Relaxed structures from a DFT study of B on N's site in Si2CN4 (Aea2)

They can include metastable forms and reference structures, such as a clean host or a free molecule. Learned potentials proposed many of the starting structures, and made any amorphous part.

A periodic cell (1 B, 12 C, 47 N and 24 Si atoms, charge +2), relaxed in DD-RSH-CAM:
84
Lattice="10.9346 0 0 5.4673 -6.963 -7.2743 5.4673 6.963 -7.2743" pbc="T T T"
C 16.436 -0.027 -14.307
N 13.13 1.155 -12.986
C 13.495 0.027 -12.514
N 13.793 -1.033 -12.138
N 19.247 -1.245 -11.811
C 19.113 -0.055 -11.843
N 18.985 1.134 -11.839
Si 13.144 -4.173 -9.675
Si 10.435 -2.85 -9.683
Si 15.8 -2.734 -9.674
Si 11.451 2.782 -9.678
Si 16.935 2.835 -9.659
Si 14.151 4.087 -9.681
Si 8.744 4.161 -9.652
Si 7.62 -4.102 -9.548
N 10.83 -1.221 -9.514
N 15.996 -1.078 -9.488
C 10.957 -0.037 -9.513
N 11.096 1.15 -9.491
C 16.34 0.061 -9.45
N 16.668 1.204 -9.375
N 11.633 -3.819 -8.914
N 17.07 -3.594 -8.909
N 8.928 -3.213 -8.905
N 14.341 -3.215 -8.901
N 12.939 3.159 -8.89
N 7.475 3.314 -8.895
N 10.239 3.768 -8.911
N 15.667 3.752 -8.905
Si 8.829 -2.647 -7.277
Si 11.46 -4.18 -7.239
Si 6.053 -3.937 -7.238
Si 14.151 -2.846 -7.233
N 8.745 -0.976 -7.23
Si 13.103 2.763 -7.22
Si 7.668 2.882 -7.247
Si 15.806 4.024 -7.24
Si 10.439 4.133 -7.23
B 6.855 -5.84 -7.134
C 8.364 0.143 -7.131
N 5.362 5.794 -7.114
C 5.961 6.766 -7.124
N 11.064 -5.803 -6.994
N 13.782 -1.219 -6.997
C 13.638 -0.038 -7.019
N 13.496 1.147 -6.996
N 8.005 1.271 -7.003
N 10.847 5.749 -7.026
N 12.963 -3.826 -6.471
N 7.469 -3.296 -6.473
N 10.253 -3.201 -6.484
N 15.65 -3.225 -6.457
N 6.163 3.243 -6.474
N 14.327 3.747 -6.459
N 8.896 3.831 -6.501
N 11.612 3.141 -6.438
Si 7.626 -4.039 -4.961
Si 13.143 -4.19 -4.801
Si 10.402 -2.87 -4.81
Si 4.915 -2.806 -4.804
Si 6.001 2.81 -4.813
Si 11.429 2.758 -4.765
Si 14.161 4.083 -4.764
Si 8.73 4.163 -4.843
N 5.266 -1.177 -4.562
C 5.497 -0.007 -4.61
N 5.726 1.163 -4.61
N 10.632 -1.217 -4.529
C 10.831 -0.041 -4.545
N 11.022 1.14 -4.501
N 6.162 -3.797 -4.086
N 11.641 -3.786 -4.051
N 7.493 3.276 -4.059
N 4.753 3.721 -4.063
N 10.223 3.822 -4.07
N 8.914 -3.397 -4.047
N 3.408 -3.172 -4.036
N 12.974 3.046 -3.983
N 8.334 -1.23 -2.278
C 8.183 -0.043 -2.289
N 8.04 1.142 -2.265
N 2.92 -1.053 -2.071
C 2.59 0.015 -1.741
N 2.182 1.148 -1.324

A periodic cell (1 B, 12 C, 47 N and 24 Si atoms, charge +1, net moment 1 μB), relaxed in DD-RSH-CAM:
84
Lattice="10.9346 0 0 5.4673 -6.963 -7.2743 5.4673 6.963 -7.2743" pbc="T T T"
C 16.411 -0.004 -14.331
C 11.237 -0.23 -13.988
N 12.958 1.134 -12.587
C 13.441 0.013 -12.239
N 13.821 -1.057 -11.99
N 19.312 -1.206 -11.911
C 19.131 -0.027 -11.909
N 18.955 1.151 -11.87
Si 13.138 -4.168 -9.684
Si 7.676 -4.139 -9.656
Si 10.423 -2.828 -9.703
Si 15.864 -2.829 -9.652
Si 11.437 2.821 -9.696
Si 16.935 2.801 -9.681
Si 14.171 4.097 -9.679
Si 8.717 4.158 -9.685
C 10.963 -0.013 -9.556
N 11.109 1.172 -9.568
N 10.836 -1.197 -9.529
C 16.398 -0.012 -9.461
N 16.17 -1.182 -9.44
N 16.614 1.16 -9.448
N 11.632 -3.793 -8.93
N 17.095 -3.775 -8.9
N 8.913 -3.162 -8.935
N 14.359 -3.23 -8.92
N 7.483 3.232 -8.918
N 12.937 3.173 -8.916
N 10.213 3.749 -8.919
N 15.677 3.725 -8.921
Si 11.459 -4.158 -7.257
Si 14.172 -2.843 -7.258
Si 8.814 -2.678 -7.291
Si 13.091 2.772 -7.25
Si 7.668 2.87 -7.255
Si 15.821 4.026 -7.256
Si 10.41 4.153 -7.26
Si 6.066 -4.053 -7.201
N 8.681 -1.013 -7.177
C 13.609 -0.039 -7.06
C 8.351 0.122 -7.095
N 10.823 5.772 -7.051
N 11.054 -5.781 -7.008
N 13.777 -1.216 -7.048
N 13.437 1.141 -7.034
N 8.042 1.265 -6.974
N 5.286 5.709 -6.981
N 12.969 -3.813 -6.5
N 7.507 -3.414 -6.481
N 10.261 -3.178 -6.501
N 15.677 -3.186 -6.499
N 6.157 3.196 -6.491
N 11.596 3.167 -6.488
N 14.33 3.715 -6.497
N 8.88 3.847 -6.499
B 6.388 -5.893 -6.393
Si 7.619 -4.001 -4.902
Si 13.137 -4.176 -4.83
Si 4.892 -2.782 -4.838
Si 10.413 -2.841 -4.826
Si 5.997 2.817 -4.825
Si 11.443 2.797 -4.815
Si 8.739 4.142 -4.83
Si 14.171 4.113 -4.826
N 10.66 -1.19 -4.552
N 5.202 -1.142 -4.626
C 5.462 0.019 -4.625
C 10.871 -0.014 -4.585
N 5.724 1.18 -4.58
N 11.072 1.163 -4.57
N 11.635 -3.783 -4.071
N 6.156 -3.695 -4.078
N 8.925 -3.342 -4.052
N 3.415 -3.208 -4.072
N 12.946 3.179 -4.054
N 7.492 3.263 -4.067
N 4.752 3.742 -4.087
N 10.226 3.795 -4.065
C 8.194 -0.036 -2.272
N 8.025 1.145 -2.26
N 2.932 -1.162 -2.188
N 8.365 -1.219 -2.248
C 2.75 0.015 -2.186
N 2.567 1.193 -2.129

A periodic cell (1 B, 12 C, 47 N and 24 Si atoms, net moment 2 μB), relaxed in DD-RSH-CAM:
84
Lattice="10.9346 0 0 5.4673 -6.963 -7.2743 5.4673 6.963 -7.2743" pbc="T T T"
C 10.887 -0.255 -14.262
C 16.402 0.006 -14.345
N 19.341 -1.207 -11.971
N 13.485 1.227 -11.967
N 13.839 -1.13 -11.875
C 13.662 0.048 -11.939
C 19.145 -0.031 -11.94
N 18.946 1.143 -11.87
Si 13.154 -4.157 -9.686
Si 7.671 -4.11 -9.67
Si 10.43 -2.818 -9.707
Si 15.854 -2.782 -9.689
Si 11.444 2.831 -9.707
Si 16.957 2.803 -9.694
Si 14.193 4.128 -9.674
Si 8.723 4.175 -9.689
N 10.787 -1.176 -9.527
N 16.079 -1.128 -9.474
C 10.939 0.007 -9.538
C 16.401 0.014 -9.48
N 11.09 1.19 -9.511
N 16.721 1.159 -9.44
N 11.65 -3.762 -8.931
N 17.133 -3.626 -8.926
N 8.934 -3.189 -8.934
N 14.379 -3.228 -8.918
N 12.941 3.199 -8.931
N 7.493 3.251 -8.919
N 15.676 3.655 -8.926
N 10.224 3.777 -8.93
Si 11.478 -4.15 -7.262
Si 8.791 -2.765 -7.273
Si 14.18 -2.818 -7.26
Si 7.701 2.834 -7.266
Si 13.071 2.776 -7.271
Si 15.835 3.917 -7.253
Si 10.394 4.161 -7.262
Si 6.023 -3.981 -7.248
N 11.075 -5.775 -7.05
N 13.703 -1.217 -7.063
N 8.507 -1.118 -7.103
C 13.545 -0.04 -7.099
C 8.328 0.056 -7.107
N 13.37 1.136 -7.095
N 8.166 1.234 -7.072
B 5.63 -5.844 -6.986
N 5.244 5.543 -6.974
N 10.793 5.786 -7.049
N 12.993 -3.815 -6.507
N 7.528 -3.608 -6.489
N 10.274 -3.179 -6.501
N 15.703 -3.051 -6.502
N 6.173 3.067 -6.5
N 11.597 3.195 -6.493
N 14.342 3.623 -6.487
N 8.88 3.828 -6.502
Si 7.676 -4.085 -4.851
Si 13.146 -4.178 -4.836
Si 4.913 -2.783 -4.821
Si 10.425 -2.811 -4.828
Si 6.028 2.788 -4.813
Si 11.447 2.827 -4.819
Si 14.201 4.103 -4.844
Si 8.726 4.196 -4.832
N 10.785 -1.175 -4.592
C 10.935 0.008 -4.611
N 11.084 1.191 -4.587
N 5.216 -1.158 -4.508
C 5.473 0.002 -4.537
N 5.729 1.163 -4.512
N 11.642 -3.779 -4.082
N 6.162 -3.73 -4.095
N 3.423 -3.216 -4.072
N 8.913 -3.176 -4.07
N 7.517 3.228 -4.071
N 12.963 3.197 -4.07
N 4.778 3.734 -4.094
N 10.23 3.799 -4.081
N 2.931 -1.14 -2.221
C 2.709 0.031 -2.201
C 8.23 -0.015 -2.197
N 8.025 1.158 -2.224
N 8.435 -1.19 -2.132
N 2.485 1.202 -2.141

A periodic cell (1 B, 12 C, 47 N and 24 Si atoms, charge -1, net moment 1 μB), relaxed in DD-RSH-CAM:
84
Lattice="10.9346 0 0 5.4673 -6.963 -7.2743 5.4673 6.963 -7.2743" pbc="T T T"
C 16.399 0.009 -14.352
C 10.866 -0.242 -14.139
N 19.327 -1.208 -11.948
N 13.849 -1.129 -11.88
C 19.137 -0.033 -11.932
C 13.68 0.053 -11.926
N 18.909 1.138 -11.856
N 13.539 1.236 -11.915
Si 13.157 -4.155 -9.695
Si 7.671 -4.099 -9.681
Si 10.431 -2.824 -9.713
Si 15.866 -2.783 -9.688
Si 11.447 2.834 -9.713
Si 16.949 2.819 -9.686
Si 14.201 4.133 -9.671
Si 8.724 4.178 -9.698
C 10.94 0.006 -9.553
N 10.787 -1.177 -9.538
N 16.066 -1.119 -9.482
C 16.389 0.024 -9.486
N 11.091 1.19 -9.52
N 16.709 1.169 -9.445
N 11.657 -3.757 -8.931
N 17.146 -3.614 -8.933
N 8.938 -3.185 -8.937
N 14.381 -3.227 -8.929
N 7.501 3.248 -8.927
N 12.944 3.196 -8.936
N 15.683 3.684 -8.922
N 10.223 3.776 -8.933
Si 6.008 -4.065 -7.252
Si 11.479 -4.142 -7.264
Si 8.78 -2.777 -7.275
Si 14.19 -2.831 -7.267
Si 7.692 2.829 -7.271
Si 13.081 2.772 -7.276
Si 10.393 4.16 -7.265
Si 15.851 4.002 -7.23
N 11.073 -5.771 -7.061
N 13.684 -1.231 -7.082
N 8.503 -1.125 -7.102
C 13.53 -0.053 -7.113
C 8.337 0.051 -7.116
N 13.352 1.122 -7.106
N 8.192 1.231 -7.093
N 10.789 5.789 -7.055
B 5.6 -5.867 -6.937
N 5.223 5.519 -6.72
N 12.993 -3.82 -6.507
N 7.529 -3.627 -6.498
N 10.272 -3.178 -6.501
N 15.71 -3.045 -6.519
N 6.168 3.036 -6.519
N 11.599 3.196 -6.504
N 14.341 3.605 -6.495
N 8.879 3.825 -6.509
Si 7.669 -4.095 -4.862
Si 14.221 4.111 -4.865
Si 13.143 -4.184 -4.834
Si 4.917 -2.791 -4.84
Si 10.417 -2.806 -4.827
Si 6.03 2.786 -4.832
Si 11.457 2.838 -4.825
Si 8.727 4.199 -4.838
N 10.78 -1.166 -4.604
C 10.937 0.017 -4.617
N 11.094 1.199 -4.596
N 5.197 -1.158 -4.514
C 5.475 -0.003 -4.543
N 5.753 1.153 -4.517
N 11.64 -3.765 -4.08
N 6.168 -3.713 -4.089
N 3.427 -3.223 -4.079
N 8.906 -3.168 -4.074
N 7.518 3.23 -4.081
N 12.97 3.209 -4.083
N 4.778 3.709 -4.087
N 10.234 3.802 -4.086
N 2.929 -1.139 -2.23
C 2.718 0.037 -2.221
C 8.226 -0.011 -2.197
N 2.526 1.212 -2.188
N 8.007 1.16 -2.235
N 8.421 -1.186 -2.138

A periodic cell (12 C, 48 N and 24 Si atoms), relaxed in DD-RSH-CAM:
84
Lattice="10.9346 0 0 5.4673 -6.963 -7.2743 5.4673 6.963 -7.2743" pbc="T T T"
C 10.946 -0.005 -14.328
C 16.409 -0.006 -14.333
N 13.857 -1.169 -11.891
N 19.332 -1.18 -11.885
C 13.68 0.011 -11.905
C 19.141 -0.003 -11.906
N 13.505 1.19 -11.88
N 18.949 1.173 -11.886
Si 7.674 -4.149 -9.677
Si 13.143 -4.146 -9.681
Si 10.409 -2.819 -9.675
Si 15.875 -2.818 -9.676
Si 11.478 2.815 -9.677
Si 16.939 2.814 -9.673
Si 8.743 4.142 -9.676
Si 14.21 4.148 -9.667
N 10.734 -1.174 -9.465
N 16.202 -1.176 -9.451
C 10.941 -0.001 -9.482
C 16.409 -0.003 -9.473
N 11.149 1.173 -9.458
N 16.615 1.171 -9.454
N 11.643 -3.758 -8.917
N 17.108 -3.758 -8.918
N 8.907 -3.209 -8.916
N 14.376 -3.215 -8.913
N 7.51 3.201 -8.921
N 12.976 3.207 -8.916
N 10.245 3.753 -8.919
N 15.711 3.756 -8.914
Si 11.47 -4.15 -7.251
Si 6 -4.15 -7.253
Si 8.735 -2.819 -7.251
Si 7.68 2.817 -7.254
Si 10.41 4.141 -7.253
Si 14.201 -2.817 -7.25
Si 13.143 2.815 -7.249
Si 15.882 4.145 -7.25
C 8.213 0 -7.056
C 13.671 -0.002 -7.057
N 5.662 -5.79 -7.034
N 11.142 -5.794 -7.043
N 8.399 -1.177 -7.032
N 13.863 -1.178 -7.043
N 8.027 1.177 -7.04
N 13.477 1.174 -7.03
N 5.294 5.78 -7.033
N 10.744 5.782 -7.035
N 7.505 -3.759 -6.491
N 12.971 -3.76 -6.493
N 10.237 -3.211 -6.491
N 15.704 -3.205 -6.492
N 6.176 3.2 -6.494
N 11.639 3.202 -6.489
N 8.907 3.76 -6.491
N 14.377 3.759 -6.494
Si 7.682 -4.138 -4.823
Si 13.146 -4.149 -4.828
Si 4.942 -2.817 -4.826
Si 10.419 -2.822 -4.827
Si 6.004 2.818 -4.826
Si 11.468 2.816 -4.822
Si 14.204 4.143 -4.826
Si 8.736 4.152 -4.826
N 5.281 -1.176 -4.61
N 10.781 -1.183 -4.637
C 5.476 0 -4.63
C 10.943 -0.001 -4.634
N 5.671 1.175 -4.609
N 11.106 1.18 -4.591
N 6.177 -3.758 -4.069
N 11.644 -3.768 -4.066
N 3.442 -3.208 -4.068
N 8.913 -3.19 -4.064
N 7.505 3.212 -4.07
N 12.974 3.198 -4.07
N 4.771 3.755 -4.067
N 10.24 3.768 -4.07
N 2.94 -1.179 -2.184
C 2.741 -0.004 -2.207
C 8.21 -0.003 -2.203
N 2.542 1.171 -2.189
N 7.997 1.168 -2.221
N 8.423 -1.176 -2.142

A periodic cell (1 B, 12 C, 47 N and 24 Si atoms, charge -2), relaxed in HSE06:
84
Lattice="10.9346 0 0 5.4673 -6.963 -7.2743 5.4673 6.963 -7.2743" pbc="T T T"
C 16.387 0.022 -14.338
C 11.095 -0.183 -14.016
N 19.357 -1.155 -11.898
C 19.161 0.029 -11.917
N 18.93 1.203 -11.867
N 13.838 -1.223 -11.776
C 13.762 -0.029 -11.777
N 13.692 1.18 -11.714
Si 7.656 -4.119 -9.693
Si 13.132 -4.145 -9.681
Si 10.38 -2.8 -9.679
Si 15.85 -2.806 -9.727
Si 11.502 2.848 -9.73
Si 16.929 2.832 -9.712
Si 8.724 4.157 -9.707
Si 14.245 4.218 -9.729
N 10.736 -1.16 -9.456
N 16.219 -1.178 -9.49
C 10.952 0.022 -9.461
C 16.435 0.002 -9.495
N 11.174 1.199 -9.412
N 16.66 1.174 -9.45
N 17.049 -3.782 -9.007
N 14.34 -3.147 -8.963
N 12.98 3.262 -8.963
N 10.244 3.786 -8.962
N 11.618 -3.753 -8.943
N 8.876 -3.174 -8.918
N 7.512 3.192 -8.946
N 15.703 3.705 -8.911
Si 5.905 -4.164 -7.324
Si 11.46 -4.112 -7.264
Si 14.178 -2.757 -7.288
Si 7.671 2.79 -7.278
Si 13.133 2.88 -7.304
Si 15.907 4.077 -7.26
Si 10.385 4.163 -7.288
Si 8.704 -2.86 -7.198
N 13.704 -1.145 -7.11
C 8.249 -0.012 -7.059
C 13.588 0.047 -7.105
N 8.144 1.187 -7.056
N 13.46 1.236 -7.056
N 5.559 5.609 -7.06
N 11.129 -5.764 -7.049
N 8.369 -1.197 -7.024
N 10.708 5.804 -7.032
N 7.452 -3.796 -6.573
N 15.707 -3 -6.569
N 12.983 -3.756 -6.531
N 10.245 -3.184 -6.512
N 6.149 3.04 -6.502
N 11.625 3.237 -6.53
N 8.87 3.791 -6.53
N 14.37 3.768 -6.508
B 5.761 -5.813 -6.391
Si 7.013 -4.851 -5.251
Si 13.123 -4.119 -4.852
Si 4.93 -2.814 -4.863
Si 11.48 2.845 -4.858
Si 8.723 4.123 -4.851
Si 14.22 4.167 -4.853
Si 10.393 -2.743 -4.826
N 11.107 -1.161 -4.836
Si 5.996 2.779 -4.818
C 11.106 0.027 -4.733
N 11.121 1.228 -4.598
N 5.312 -1.204 -4.473
C 5.467 -0.019 -4.506
N 5.611 1.172 -4.471
N 6.099 -3.839 -4.13
N 11.622 -3.762 -4.101
N 3.4 -3.147 -4.113
N 8.952 -2.83 -4.07
N 7.517 3.152 -4.093
N 12.982 3.235 -4.096
N 4.787 3.781 -4.085
N 10.238 3.788 -4.123
N 2.908 -1.17 -2.162
C 2.729 0.016 -2.21
N 2.571 1.203 -2.23
N 8.04 1.213 -2.113
C 8.248 0.028 -2.023
N 8.448 -1.14 -1.877

A periodic cell (1 B, 12 C, 47 N and 24 Si atoms, charge -2), relaxed in DD-RSH-CAM:
84
Lattice="10.9346 0 0 5.4673 -6.963 -7.2743 5.4673 6.963 -7.2743" pbc="T T T"
C 16.382 0.023 -14.359
C 11.067 -0.182 -14.01
N 19.384 -1.15 -11.925
C 19.165 0.023 -11.944
N 18.91 1.185 -11.903
N 13.851 -1.238 -11.799
C 13.744 -0.054 -11.814
N 13.659 1.143 -11.768
Si 7.66 -4.114 -9.682
Si 13.137 -4.146 -9.665
Si 10.386 -2.799 -9.668
Si 15.851 -2.79 -9.719
Si 11.508 2.845 -9.725
Si 16.936 2.841 -9.697
Si 8.729 4.158 -9.7
Si 14.254 4.215 -9.713
N 10.71 -1.149 -9.476
N 16.178 -1.15 -9.517
C 10.952 0.021 -9.48
C 16.421 0.017 -9.519
N 16.672 1.177 -9.48
N 11.196 1.186 -9.437
N 17.066 -3.736 -8.99
N 11.633 -3.727 -8.921
N 8.895 -3.197 -8.9
N 14.356 -3.165 -8.943
N 7.513 3.21 -8.925
N 12.976 3.28 -8.947
N 15.705 3.696 -8.886
N 10.241 3.769 -8.948
Si 5.911 -4.132 -7.318
Si 11.463 -4.114 -7.251
Si 14.178 -2.753 -7.277
Si 7.677 2.789 -7.266
Si 13.128 2.873 -7.296
Si 10.392 4.164 -7.28
Si 8.712 -2.863 -7.189
Si 15.902 4.067 -7.238
N 11.142 -5.772 -7.071
N 13.726 -1.136 -7.124
C 8.248 -0.016 -7.074
C 13.576 0.043 -7.121
N 8.107 1.174 -7.078
N 13.413 1.22 -7.081
N 10.684 5.815 -7.059
N 8.398 -1.193 -7.042
N 5.482 5.614 -7.013
N 7.449 -3.769 -6.56
N 12.977 -3.735 -6.512
N 10.242 -3.202 -6.492
N 15.694 -3.009 -6.547
N 6.167 3.063 -6.482
N 11.64 3.265 -6.509
N 14.374 3.727 -6.487
N 8.889 3.762 -6.512
B 5.77 -5.801 -6.426
Si 7.01 -4.843 -5.257
Si 13.132 -4.125 -4.842
Si 4.935 -2.813 -4.85
Si 10.406 -2.747 -4.812
N 11.06 -1.145 -4.838
Si 6.001 2.778 -4.806
Si 11.487 2.853 -4.845
Si 8.727 4.105 -4.84
Si 14.227 4.162 -4.844
C 11.101 0.035 -4.745
N 11.162 1.229 -4.628
N 5.291 -1.193 -4.491
C 5.471 -0.02 -4.523
N 5.642 1.161 -4.494
N 6.104 -3.838 -4.122
N 11.647 -3.741 -4.079
N 3.415 -3.169 -4.098
N 7.511 3.161 -4.071
N 12.977 3.261 -4.075
N 4.784 3.76 -4.065
N 10.233 3.769 -4.102
N 8.992 -2.87 -4.037
N 2.537 1.194 -2.251
N 2.922 -1.16 -2.189
C 2.721 0.017 -2.229
N 8.015 1.207 -2.111
C 8.244 0.032 -2.037
N 8.46 -1.128 -1.91
